Relaxed structures: GeO2

In GeO2, one Ge atom in 9 was replaced by Ag or Bi. All runs used one cell of 27 atoms, in which the atoms and the lattice relaxed.

GeO2 (P3121), relaxed in r2SCAN+D3(BJ):
{"group": "P3_121", "cell": {"a": 4.946, "c": 5.654}, "sites": [["Ge", "3b", 0, 0.5516, "1/6"], ["O", "6c", 0.0871, 0.3937, 0.4121]]}

Bi substituting for Ge in GeO2 (P3121), 1 in 9, spin-polarized, relaxed in HSE06:
27
Lattice="5.0542 0.0713 5.7688 -2.3889 4.5622 5.7043 -2.5622 -4.7074 5.7443" pbc="T T T"
Ge -1.044 2.091 3.709
O 0.62 1.817 4.222
O -1.933 2.505 5.156
O 0.524 -2.166 5.501
Ge -1.193 -2.074 5.806
O 3.304 -0.629 6.265
O -1.642 -0.506 6.408
O -1.684 -3.267 6.973
O 1.398 1.346 6.95
Ge 2.388 0.061 7.58
Ge -2.7 -0.067 7.729
O 1.284 -1.098 8.27
O -1.422 2.924 8.381
O 3.468 0.649 8.82
O 1.157 -3.908 8.972
O -1.736 0.32 9.136
Ge 1.502 -2.299 9.516
Ge -1.122 1.842 9.72
O 3.169 -2.3 10.009
O 0.579 1.764 10.113
O 0.538 -1.884 10.913
Ge -1.107 -2.223 11.374
Ge 1.488 2.36 11.491
O -1.832 -0.738 11.88
O 1.36 1.289 12.863
Bi -2.835 -0.116 13.563
O 1.304 -1.287 14.021

Bi substituting for Ge in GeO2 (P3121), 1 in 9, spin-polarized, relaxed in PBEsol:
27
Lattice="4.9765 0.0589 5.7825 -2.3547 4.5196 5.7108 -2.4791 -4.612 5.7291" pbc="T T T"
Ge -1.013 2.065 3.714
O -1.738 -2.351 4.182
O 0.675 1.762 4.188
O -1.824 2.537 5.211
O 0.59 -2.126 5.55
Ge -1.151 -1.987 5.797
O 3.268 -0.535 6.244
O -1.61 -0.38 6.328
O -1.715 -3.132 6.999
O 1.3 1.359 7.015
Ge 2.325 0.06 7.604
Ge -2.658 -0.015 7.702
O 1.224 -1.159 8.238
O -1.453 2.913 8.382
O 3.383 0.579 8.91
O 1.175 -3.964 9.074
O -1.669 0.286 9.131
Ge 1.542 -2.319 9.523
Ge -1.09 1.836 9.724
O 0.639 1.773 10.07
O 0.664 -1.857 10.98
Ge -1.02 -2.163 11.369
Ge 1.482 2.388 11.499
O -1.722 -0.627 11.792
O 1.277 1.335 12.899
Bi -2.758 -0.057 13.514
O 1.254 -1.267 13.981

Bi substituting for Ge in GeO2 (P3121), 1 in 9, spin-polarized, relaxed in r2SCAN:
27
Lattice="4.9619 0.089 5.721 -2.3359 4.5058 5.6636 -2.5403 -4.6679 5.7037" pbc="T T T"
Ge -1.01 2.056 3.682
O -1.798 -2.373 4.174
O 0.669 1.802 4.173
O -1.849 2.488 5.158
O 0.561 -2.131 5.475
Ge -1.163 -2.038 5.763
O 3.216 -0.562 6.175
O -1.64 -0.456 6.315
O -1.709 -3.194 6.946
O 1.333 1.393 6.951
Ge 2.318 0.077 7.532
Ge -2.7 -0.081 7.662
O 1.206 -1.097 8.195
O -1.451 2.802 8.258
O 3.424 0.605 8.783
O 1.142 -3.914 8.942
O -1.719 0.233 9.086
Ge 1.481 -2.29 9.444
Ge -1.102 1.771 9.632
O 0.618 1.738 9.98
O 0.575 -1.847 10.879
Ge -1.087 -2.165 11.308
Ge 1.46 2.358 11.397
O -1.815 -0.667 11.778
O 1.255 1.304 12.78
Bi -2.839 -0.14 13.502
O 1.202 -1.291 13.883

Bi substituting for Ge in GeO2 (P3121), 1 in 9, spin-polarized, relaxed in r2SCAN+D3(BJ):
27
Lattice="4.9098 0.0946 5.6939 -2.3179 4.4716 5.6474 -2.5217 -4.6218 5.6784" pbc="T T T"
Ge -1.002 2.036 3.672
O -1.756 -2.363 4.148
O 0.678 1.783 4.155
O -1.817 2.492 5.154
O 0.581 -2.091 5.451
Ge -1.142 -1.997 5.739
O 3.172 -0.52 6.14
O -1.633 -0.415 6.271
O -1.703 -3.135 6.929
O 1.285 1.404 6.946
Ge 2.27 0.082 7.509
Ge -2.697 -0.072 7.623
O 1.163 -1.106 8.154
O -1.472 2.767 8.207
O 3.375 0.585 8.77
O 1.134 -3.917 8.934
O -1.712 0.211 9.05
Ge 1.469 -2.286 9.408
Ge -1.098 1.753 9.586
O 0.624 1.743 9.915
O 0.588 -1.825 10.852
Ge -1.079 -2.124 11.267
Ge 1.436 2.368 11.347
O -1.796 -0.617 11.723
O 1.198 1.314 12.724
Bi -2.829 -0.134 13.454
O 1.155 -1.279 13.807
